Crystal record: SrRu2NbO6 (Fm-3m)

This crystal was modelled from PbTi2SnO6 (Fmmm; itself made from PbTiO3 by substitution) by replacing Pb by Sr, then replacing Ti by Ru, then replacing Sn by Nb.

The geometry is from PBEsol (VASP, 520 eV cutoff) under symmetry constraints. Values from the machine-learned potential SevenNet-0 follow a separate relaxation.

Computing times, on virtual CPUs of a shared server
Method | k-points | One run
PBEsol (VASP) | 8×8×8 | 2.7 min on 1 CPU
SevenNet-0 | n/a | under 1 s on 1 CPU
One run is the wall time to compute the 10-atom cell from scratch, at fixed geometry with those k-points, plus any analysis of its bands, orbitals and charges, which differs between methods.

A machine-learned potential finds that this structure, once disturbed, distorts and gains at least 543 meV per atom. The density of states is a broadened average over interpolated bands, and can be 20% or more from the value at the Fermi level itself.

{"space_group": "Fm-3m (No. 225)", "abc_angstrom": [7.709, 7.709, 7.709], "angles": [90, 90, 90], "sites": [["O", "24d", 0, 0.25, 0.25], ["Ru", "8c", 0.25, 0.25, 0.25], ["Nb", "4b", 0, 0, 0.5], ["Sr", "4a", 0, 0, 0]]}

Property | Method and value
Formation energy (eV/atom) | PBEsol gives −1.196, SevenNet-0 gives −1.123
Volume per atom (Å³) | PBEsol gives 11.45, SevenNet-0 gives 11.86
Bulk modulus (GPa) | SevenNet-0 gives 192
Density of states at E_F (states/eV per atom) | PBEsol gives 0.85

It has no band gap in PBEsol, and the states at the Fermi level are mainly Ru d and Nb d.

At 0 K, SevenNet-0 finds it unstable, with imaginary vibration at the zone centre (down to 382i cm⁻¹).